Relaxed structures: CdZn3S3Se

One point defect at a time was put into CdZn3S3Se: S vacancy (site 3 of 6); Zn-on-Cd antisite (next to 1 S and 3 Se). The perfect cell has 48 atoms. Its lattice was held, and the atoms relaxed.

CdZn3S3Se (P3m1), relaxed in HSE06:
{"group": "P3m1", "cell": {"a": 3.951, "c": 26.105}, "sites": [["Cd", "1a", 0, 0, 0.8789], ["Cd", "1b", "1/3", "2/3", 0.5076], ["S", "1a", 0, 0, 0.9761], ["S", "1b", "1/3", "2/3", 0.0941], ["S", "1b", "1/3", "2/3", 0.6044], ["S", "1b", "1/3", "2/3", 0.8402], ["S", "1c", "2/3", "1/3", 0.2123], ["S", "1c", "2/3", "1/3", 0.7228], ["Se", "1a", 0, 0, 0.4618], ["Se", "1b", "1/3", "2/3", 0.3345], ["Zn", "1a", 0, 0, 0.3678], ["Zn", "1b", "1/3", "2/3", 0.0041], ["Zn", "1b", "1/3", "2/3", 0.24], ["Zn", "1b", "1/3", "2/3", 0.7504], ["Zn", "1c", "2/3", "1/3", 0.1222], ["Zn", "1c", "2/3", "1/3", 0.6328]]}

CdZn3S3Se (P3m1), relaxed in r2SCAN+D4:
{"group": "P3m1", "cell": {"a": 3.908, "c": 25.948}, "sites": [["Cd", "1a", 0, 0, 0.1204], ["Cd", "1c", "2/3", "1/3", 0.492], ["S", "1a", 0, 0, 0.0231], ["S", "1b", "1/3", "2/3", 0.2772], ["S", "1b", "1/3", "2/3", 0.7878], ["S", "1c", "2/3", "1/3", 0.1604], ["S", "1c", "2/3", "1/3", 0.3952], ["S", "1c", "2/3", "1/3", 0.9057], ["Se", "1a", 0, 0, 0.5393], ["Se", "1c", "2/3", "1/3", 0.6662], ["Zn", "1a", 0, 0, 0.6328], ["Zn", "1b", "1/3", "2/3", 0.367], ["Zn", "1b", "1/3", "2/3", 0.8776], ["Zn", "1c", "2/3", "1/3", 0.2497], ["Zn", "1c", "2/3", "1/3", 0.7602], ["Zn", "1c", "2/3", "1/3", 0.9953]]}

A neutral S vacancy (site 3 of 6) in CdZn3S3Se (P3m1), 48-atom cell, relaxed in HSE06:
{"group": "P31m", "cell": {"a": 6.844, "c": 26.105}, "sites": [["Cd", "1a", 0, 0, 0.9114], ["Cd", "2b", "1/3", "2/3", 0.8709], ["Cd", "3c", 0, 0.6668, 0.5089], ["S", "2b", "1/3", "2/3", 0.9715], ["S", "3c", 0, 0.3339, 0.2085], ["S", "3c", 0, 0.3383, 0.7263], ["S", "3c", 0, 0.6675, 0.6061], ["S", "3c", 0, 0.6706, 0.0886], ["S", "3c", 0, 0.6963, 0.8458], ["Se", "1a", 0, 0, 0.4617], ["Se", "2b", "1/3", "2/3", 0.4618], ["Se", "3c", 0, 0.6667, 0.3326], ["Zn", "1a", 0, 0, 0.3674], ["Zn", "2b", "1/3", "2/3", 0.3674], ["Zn", "3c", 0, 0.3347, 0.636], ["Zn", "3c", 0, 0.3349, 0.1182], ["Zn", "3c", 0, 0.6593, 0.9986], ["Zn", "3c", 0, 0.6669, 0.2379], ["Zn", "3c", 0, 0.6758, 0.7558]]}

A neutral S vacancy (site 3 of 6) in CdZn3S3Se (P3m1), 48-atom cell, relaxed in PBEsol:
{"group": "P31m", "cell": {"a": 6.75, "c": 25.853}, "sites": [["Cd", "1a", 0, 0, 0.9152], ["Cd", "2b", "1/3", "2/3", 0.8707], ["Cd", "3c", 0, 0.6669, 0.5098], ["S", "2b", "1/3", "2/3", 0.971], ["S", "3c", 0, 0.334, 0.2077], ["S", "3c", 0, 0.3392, 0.7272], ["S", "3c", 0, 0.6678, 0.607], ["S", "3c", 0, 0.671, 0.0877], ["S", "3c", 0, 0.7022, 0.8466], ["Se", "1a", 0, 0, 0.4612], ["Se", "2b", "1/3", "2/3", 0.4613], ["Se", "3c", 0, 0.6667, 0.3319], ["Zn", "1a", 0, 0, 0.367], ["Zn", "2b", "1/3", "2/3", 0.367], ["Zn", "3c", 0, 0.335, 0.6368], ["Zn", "3c", 0, 0.3353, 0.1173], ["Zn", "3c", 0, 0.6634, 0.9976], ["Zn", "3c", 0, 0.667, 0.2371], ["Zn", "3c", 0, 0.6766, 0.7567]]}

A neutral S vacancy (site 3 of 6) in CdZn3S3Se (P3m1), 48-atom cell, relaxed in r2SCAN:
{"group": "P31m", "cell": {"a": 6.798, "c": 26.035}, "sites": [["Cd", "1a", 0, 0, 0.9148], ["Cd", "2b", "1/3", "2/3", 0.8705], ["Cd", "3c", 0, 0.6669, 0.5093], ["S", "2b", "1/3", "2/3", 0.9715], ["S", "3c", 0, 0.334, 0.208], ["S", "3c", 0, 0.3389, 0.7268], ["S", "3c", 0, 0.6676, 0.6068], ["S", "3c", 0, 0.6708, 0.0882], ["S", "3c", 0, 0.7004, 0.8461], ["Se", "1a", 0, 0, 0.4608], ["Se", "2b", "1/3", "2/3", 0.4609], ["Se", "3c", 0, 0.6667, 0.332], ["Zn", "1a", 0, 0, 0.3669], ["Zn", "2b", "1/3", "2/3", 0.3669], ["Zn", "3c", 0, 0.3349, 0.6367], ["Zn", "3c", 0, 0.3351, 0.1178], ["Zn", "3c", 0, 0.6605, 0.9984], ["Zn", "3c", 0, 0.6669, 0.2374], ["Zn", "3c", 0, 0.6765, 0.7564]]}

A neutral S vacancy (site 3 of 6) in CdZn3S3Se (P3m1), 48-atom cell, relaxed in r2SCAN+D4:
{"group": "P31m", "cell": {"a": 6.77, "c": 25.948}, "sites": [["Cd", "1a", 0, 0, 0.9153], ["Cd", "2b", "1/3", "2/3", 0.8708], ["Cd", "3c", 0, 0.6669, 0.5095], ["S", "2b", "1/3", "2/3", 0.9715], ["S", "3c", 0, 0.334, 0.2078], ["S", "3c", 0, 0.3392, 0.727], ["S", "3c", 0, 0.6677, 0.607], ["S", "3c", 0, 0.6712, 0.0879], ["S", "3c", 0, 0.7016, 0.8464], ["Se", "1a", 0, 0, 0.4607], ["Se", "2b", "1/3", "2/3", 0.4608], ["Se", "3c", 0, 0.6667, 0.3318], ["Zn", "1a", 0, 0, 0.3668], ["Zn", "2b", "1/3", "2/3", 0.3668], ["Zn", "3c", 0, 0.335, 0.6369], ["Zn", "3c", 0, 0.3353, 0.1176], ["Zn", "3c", 0, 0.664, 0.998], ["Zn", "3c", 0, 0.667, 0.2372], ["Zn", "3c", 0, 0.6767, 0.7566]]}

A neutral Zn-on-Cd antisite (next to 1 S and 3 Se) in CdZn3S3Se (P3m1), 48-atom cell, relaxed in HSE06:
{"group": "P31m", "cell": {"a": 6.844, "c": 26.105}, "sites": [["Cd", "2b", "1/3", "2/3", 0.507], ["Cd", "3c", 0, 0.3343, 0.878], ["S", "1a", 0, 0, 0.0946], ["S", "1a", 0, 0, 0.5973], ["S", "1a", 0, 0, 0.8395], ["S", "2b", "1/3", "2/3", 0.0945], ["S", "2b", "1/3", "2/3", 0.6037], ["S", "2b", "1/3", "2/3", 0.8386], ["S", "3c", 0, 0.3334, 0.9757], ["S", "3c", 0, 0.6659, 0.2136], ["S", "3c", 0, 0.6686, 0.7207], ["Se", "1a", 0, 0, 0.3354], ["Se", "2b", "1/3", "2/3", 0.3373], ["Se", "3c", 0, 0.3168, 0.465], ["Zn", "1a", 0, 0, 0.0042], ["Zn", "1a", 0, 0, 0.2409], ["Zn", "1a", 0, 0, 0.5059], ["Zn", "1a", 0, 0, 0.7496], ["Zn", "2b", "1/3", "2/3", 0.0042], ["Zn", "2b", "1/3", "2/3", 0.2422], ["Zn", "2b", "1/3", "2/3", 0.7483], ["Zn", "3c", 0, 0.3306, 0.3705], ["Zn", "3c", 0, 0.6663, 0.1231], ["Zn", "3c", 0, 0.6703, 0.6302]]}

A neutral Zn-on-Cd antisite (next to 1 S and 3 Se) in CdZn3S3Se (P3m1), 48-atom cell, relaxed in PBEsol:
{"group": "P31m", "cell": {"a": 6.75, "c": 25.853}, "sites": [["Cd", "2b", "1/3", "2/3", 0.5076], ["Cd", "3c", 0, 0.3345, 0.8786], ["S", "1a", 0, 0, 0.0947], ["S", "1a", 0, 0, 0.5972], ["S", "1a", 0, 0, 0.8392], ["S", "2b", "1/3", "2/3", 0.0946], ["S", "2b", "1/3", "2/3", 0.6041], ["S", "2b", "1/3", "2/3", 0.8381], ["S", "3c", 0, 0.3335, 0.9761], ["S", "3c", 0, 0.6658, 0.2135], ["S", "3c", 0, 0.6687, 0.7206], ["Se", "1a", 0, 0, 0.3349], ["Se", "2b", "1/3", "2/3", 0.3369], ["Se", "3c", 0, 0.3162, 0.4645], ["Zn", "1a", 0, 0, 0.0044], ["Zn", "1a", 0, 0, 0.2406], ["Zn", "1a", 0, 0, 0.5063], ["Zn", "1a", 0, 0, 0.7496], ["Zn", "2b", "1/3", "2/3", 0.0045], ["Zn", "2b", "1/3", "2/3", 0.242], ["Zn", "2b", "1/3", "2/3", 0.7482], ["Zn", "3c", 0, 0.3306, 0.3704], ["Zn", "3c", 0, 0.6663, 0.1231], ["Zn", "3c", 0, 0.6709, 0.6302]]}

A neutral Zn-on-Cd antisite (next to 1 S and 3 Se) in CdZn3S3Se (P3m1), 48-atom cell, relaxed in r2SCAN:
{"group": "P31m", "cell": {"a": 6.798, "c": 26.035}, "sites": [["Cd", "2b", "1/3", "2/3", 0.5073], ["Cd", "3c", 0, 0.3345, 0.8786], ["S", "1a", 0, 0, 0.0949], ["S", "1a", 0, 0, 0.5967], ["S", "1a", 0, 0, 0.839], ["S", "2b", "1/3", "2/3", 0.0948], ["S", "2b", "1/3", "2/3", 0.604], ["S", "2b", "1/3", "2/3", 0.8379], ["S", "3c", 0, 0.3335, 0.9764], ["S", "3c", 0, 0.6659, 0.2136], ["S", "3c", 0, 0.6689, 0.7204], ["Se", "1a", 0, 0, 0.3351], ["Se", "2b", "1/3", "2/3", 0.337], ["Se", "3c", 0, 0.3164, 0.4643], ["Zn", "1a", 0, 0, 0.0048], ["Zn", "1a", 0, 0, 0.2409], ["Zn", "1a", 0, 0, 0.5055], ["Zn", "1a", 0, 0, 0.7495], ["Zn", "2b", "1/3", "2/3", 0.0048], ["Zn", "2b", "1/3", "2/3", 0.2423], ["Zn", "2b", "1/3", "2/3", 0.748], ["Zn", "3c", 0, 0.3306, 0.3702], ["Zn", "3c", 0, 0.6663, 0.1234], ["Zn", "3c", 0, 0.6711, 0.6302]]}

A neutral Zn-on-Cd antisite (next to 1 S and 3 Se) in CdZn3S3Se (P3m1), 48-atom cell, relaxed in r2SCAN+D4:
{"group": "P31m", "cell": {"a": 6.77, "c": 25.948}, "sites": [["Cd", "2b", "1/3", "2/3", 0.5075], ["Cd", "3c", 0, 0.3346, 0.8787], ["S", "1a", 0, 0, 0.0949], ["S", "1a", 0, 0, 0.5967], ["S", "1a", 0, 0, 0.839], ["S", "2b", "1/3", "2/3", 0.0948], ["S", "2b", "1/3", "2/3", 0.6041], ["S", "2b", "1/3", "2/3", 0.8378], ["S", "3c", 0, 0.3335, 0.9765], ["S", "3c", 0, 0.6659, 0.2136], ["S", "3c", 0, 0.669, 0.7204], ["Se", "1a", 0, 0, 0.3349], ["Se", "2b", "1/3", "2/3", 0.3369], ["Se", "3c", 0, 0.3165, 0.4642], ["Zn", "1a", 0, 0, 0.0048], ["Zn", "1a", 0, 0, 0.2408], ["Zn", "1a", 0, 0, 0.5056], ["Zn", "1a", 0, 0, 0.7496], ["Zn", "2b", "1/3", "2/3", 0.0048], ["Zn", "2b", "1/3", "2/3", 0.2422], ["Zn", "2b", "1/3", "2/3", 0.748], ["Zn", "3c", 0, 0.3306, 0.3702], ["Zn", "3c", 0, 0.6663, 0.1234], ["Zn", "3c", 0, 0.6713, 0.6302]]}
